Relaxed structures: BiSb7

In BiSb7, every Bi atom was replaced by Ge, As or Sn. Each began in the structure of BiSb7, and the atoms and the lattice relaxed within its symmetry.

BiSb7 (R3m), relaxed in r2SCAN+D3(BJ) (VASP):
{"group": "R3m", "cell": {"a": 8.697, "c": 11.509}, "sites": [["Bi", "3a", 0, 0, 0.7363], ["Sb", "3a", 0, 0, 0.2676], ["Sb", "9b", 0.1667, 0.3335, 0.065], ["Sb", "9b", 0.169, 0.338, 0.6004]]}

BiSb7 (R3m), relaxed in LDA (SIESTA):
{"group": "R3m", "cell": {"a": 8.694, "c": 11.224}, "sites": [["Bi", "3a", 0, 0, 0.7376], ["Sb", "3a", 0, 0, 0.2657], ["Sb", "9b", 0.1669, 0.3338, 0.0675], ["Sb", "9b", 0.1689, 0.3378, 0.598]]}

SnSb7 (R3m), relaxed in r2SCAN+D3(BJ) (VASP):
{"group": "R3m", "cell": {"a": 8.562, "c": 11.419}, "sites": [["Sb", "3a", 0, 0, 0.2647], ["Sb", "9b", 0.0015, 0.5008, 0.266], ["Sb", "9b", 0.0033, 0.5016, 0.7314], ["Sn", "3a", 0, 0, 0.7431]]}

SnSb7 (R3m), relaxed in LDA (SIESTA):
{"group": "R3m", "cell": {"a": 8.594, "c": 10.974}, "sites": [["Sb", "3a", 0, 0, 0.262], ["Sb", "9b", 0.0012, 0.5006, 0.2614], ["Sb", "9b", 0.0032, 0.5016, 0.736], ["Sn", "3a", 0, 0, 0.7456]]}
